Relaxed structures: Pd5Sn

One point defect at a time was put into Pd5Sn: Sn-on-Pd antisite (next to 10 Pd and 2 Sn); Sn vacancy; H interstitial. The perfect cell has 24 atoms. Its lattice was held, and the atoms relaxed.

Pd5Sn (R32), relaxed in r2SCAN+rVV10:
{"group": "R32", "cell": {"a": 4.815, "c": 13.819}, "sites": [["Pd", "6c", 0, 0, 0.166], ["Pd", "9d", 0, 0.6676, 0], ["Sn", "3b", 0, 0, 0.5]]}

A neutral Sn-on-Pd antisite (next to 10 Pd and 2 Sn) in Pd5Sn (R32), 24-atom cell, relaxed in r2SCAN:
24
Lattice="-4.8365 -2.7923 4.6289 -4.8365 2.7923 -4.6289 0 -5.5847 -4.6289" pbc="T T T"
Pd -4.845 -2.772 -6.946
Pd -8.842 -4.197 -4.654
Pd -6.391 -0.019 -4.687
Pd -6.431 -5.568 -4.619
Pd -4.019 -4.182 -4.627
Pd -6.391 -2.773 -4.571
Sn -3.981 -1.396 -4.629
Pd -4.847 -5.593 -2.342
Pd -7.322 -4.158 -2.303
Pd -2.426 -4.212 -2.317
Pd -7.262 -1.373 -2.312
Pd -2.486 -1.426 -2.326
Pd -4.845 -0.02 -2.311
Sn -7.243 1.396 -2.314
Sn -2.424 1.396 -2.314
Sn -4.907 -2.884 -2.142
Pd -6.453 -5.594 -0.059
Pd -3.97 -4.189 0
Pd -8.856 -1.402 -0.002
Pd -4.006 -1.387 0.025
Pd -1.595 -0.016 -0.01
Pd -6.453 -2.783 0.059
Sn -4.907 -5.493 2.142
Pd -4.847 -2.784 2.342

A neutral Sn-on-Pd antisite (next to 10 Pd and 2 Sn) in Pd5Sn (R32), 24-atom cell, relaxed in PBEsol:
24
Lattice="-4.8008 -2.7717 4.5948 -4.8008 2.7717 -4.5948 0 -5.5435 -4.5948" pbc="T T T"
Pd -4.809 -2.753 -6.896
Pd -6.383 -5.531 -4.585
Pd -8.781 -4.169 -4.618
Pd -3.996 -4.158 -4.59
Sn -3.95 -1.386 -4.595
Pd -6.356 -0.018 -4.644
Pd -6.356 -2.754 -4.546
Pd -4.807 -5.553 -2.321
Pd -2.406 -4.175 -2.301
Pd -7.258 -4.132 -2.293
Pd -7.207 -1.368 -2.294
Pd -2.457 -1.412 -2.301
Pd -4.809 -0.018 -2.294
Sn -7.187 1.386 -2.297
Sn -2.407 1.386 -2.297
Sn -4.866 -2.859 -2.134
Pd -6.404 -5.553 -0.056
Pd -3.943 -4.158 0
Pd -8.797 -1.386 -0.005
Pd -3.98 -1.374 0.024
Pd -1.582 -0.012 -0.009
Pd -6.404 -2.762 0.056
Sn -4.866 -5.457 2.134
Pd -4.807 -2.762 2.321

A neutral Sn-on-Pd antisite (next to 10 Pd and 2 Sn) in Pd5Sn (R32), 24-atom cell, relaxed in r2SCAN+rVV10:
24
Lattice="-4.815 -2.78 4.6064 -4.815 2.78 -4.6064 0 -5.5599 -4.6064" pbc="T T T"
Pd -4.823 -2.76 -6.913
Pd -6.367 -0.018 -4.661
Pd -6.403 -5.545 -4.597
Pd -8.805 -4.179 -4.631
Pd -4.003 -4.164 -4.603
Pd -6.367 -2.761 -4.552
Sn -3.964 -1.39 -4.606
Pd -4.824 -5.568 -2.329
Pd -2.414 -4.192 -2.306
Pd -7.286 -4.142 -2.294
Pd -7.229 -1.368 -2.301
Pd -2.471 -1.418 -2.313
Pd -4.823 -0.02 -2.3
Sn -7.21 1.39 -2.303
Sn -2.414 1.39 -2.303
Sn -4.883 -2.869 -2.137
Pd -6.424 -5.569 -0.056
Pd -3.955 -4.17 0
Pd -8.818 -1.396 -0.003
Pd -3.99 -1.38 0.025
Pd -1.588 -0.015 -0.01
Pd -6.424 -2.771 0.056
Sn -4.883 -5.471 2.137
Pd -4.824 -2.771 2.329

A neutral Sn vacancy in Pd5Sn (R32), 24-atom cell, relaxed in r2SCAN:
{"group": "R32", "cell": {"a": 9.673, "c": 13.887}, "sites": [["Pd", "6c", 0, 0, 0.1672], ["Pd", "9d", 0, 0.1667, 0], ["Pd", "9d", 0, 0.665, 0], ["Pd", "18f", 0.0001, 0.1653, 0.6648], ["Pd", "18f", 0.0039, 0.5019, 0.166], ["Sn", "9e", 0, 0.4983, 0.5]]}

A neutral Sn vacancy in Pd5Sn (R32), 24-atom cell, relaxed in PBEsol:
{"group": "R32", "cell": {"a": 9.602, "c": 13.784}, "sites": [["Pd", "6c", 0, 0, 0.1675], ["Pd", "9d", 0, 0.1665, 0], ["Pd", "9d", 0, 0.6649, 0], ["Pd", "18f", 0.0007, 0.1654, 0.3357], ["Pd", "18f", 0.0045, 0.5022, 0.1662], ["Sn", "9e", 0, 0.4984, 0.5]]}

A neutral Sn vacancy in Pd5Sn (R32), 24-atom cell, relaxed in r2SCAN+rVV10:
{"group": "R32", "cell": {"a": 9.63, "c": 13.819}, "sites": [["Pd", "6c", 0, 0, 0.1673], ["Pd", "9d", 0, 0.1668, 0], ["Pd", "9d", 0, 0.6651, 0], ["Pd", "18f", 0.0001, 0.1651, 0.3355], ["Pd", "18f", 0.0043, 0.5021, 0.166], ["Sn", "9e", 0, 0.4983, 0.5]]}

A neutral H interstitial in Pd5Sn (R32), 24-atom cell, relaxed in r2SCAN:
{"group": "R3", "cell": {"a": 9.673, "c": 13.887}, "sites": [["H", "3a", 0, 0, 0.7038], ["Pd", "3a", 0, 0, 0.1576], ["Pd", "3a", 0, 0, 0.8312], ["Pd", "9b", 0.0001, 0.5001, 0.1567], ["Pd", "9b", 0.0004, 0.1721, 0.6567], ["Pd", "9b", 0.0006, 0.6672, 0.9912], ["Pd", "9b", 0.0007, 0.1666, 0.9927], ["Pd", "9b", 0.1661, 0.8326, 0.1586], ["Pd", "9b", 0.1665, 0.0001, 0.3244], ["Sn", "3a", 0, 0, 0.4894], ["Sn", "9b", 0.1672, 0.3346, 0.8256]]}

A neutral H interstitial in Pd5Sn (R32), 24-atom cell, relaxed in PBEsol:
{"group": "R3", "cell": {"a": 9.602, "c": 13.784}, "sites": [["H", "3a", 0, 0, 0.2038], ["Pd", "3a", 0, 0, 0.3314], ["Pd", "3a", 0, 0, 0.6579], ["Pd", "9b", 0.0001, 0.1665, 0.8245], ["Pd", "9b", 0.0001, 0.5001, 0.6569], ["Pd", "9b", 0.0007, 0.6668, 0.4911], ["Pd", "9b", 0.0007, 0.1663, 0.4928], ["Pd", "9b", 0.1609, 0.4942, 0.8232], ["Pd", "9b", 0.166, 0.8326, 0.6584], ["Sn", "3a", 0, 0, 0.9899], ["Sn", "9b", 0.167, 0.3343, 0.3254]]}

A neutral H interstitial in Pd5Sn (R32), 24-atom cell, relaxed in r2SCAN+rVV10:
{"group": "R3", "cell": {"a": 9.63, "c": 13.819}, "sites": [["H", "3a", 0, 0, 0.7038], ["Pd", "3a", 0, 0, 0.1577], ["Pd", "3a", 0, 0, 0.8313], ["Pd", "9b", 0.0001, 0.5001, 0.1567], ["Pd", "9b", 0.0003, 0.1723, 0.6566], ["Pd", "9b", 0.0006, 0.667, 0.9912], ["Pd", "9b", 0.0007, 0.1665, 0.9928], ["Pd", "9b", 0.166, 0.8326, 0.1586], ["Pd", "9b", 0.1665, 0.0001, 0.3244], ["Sn", "3a", 0, 0, 0.4896], ["Sn", "9b", 0.1671, 0.3345, 0.8256]]}
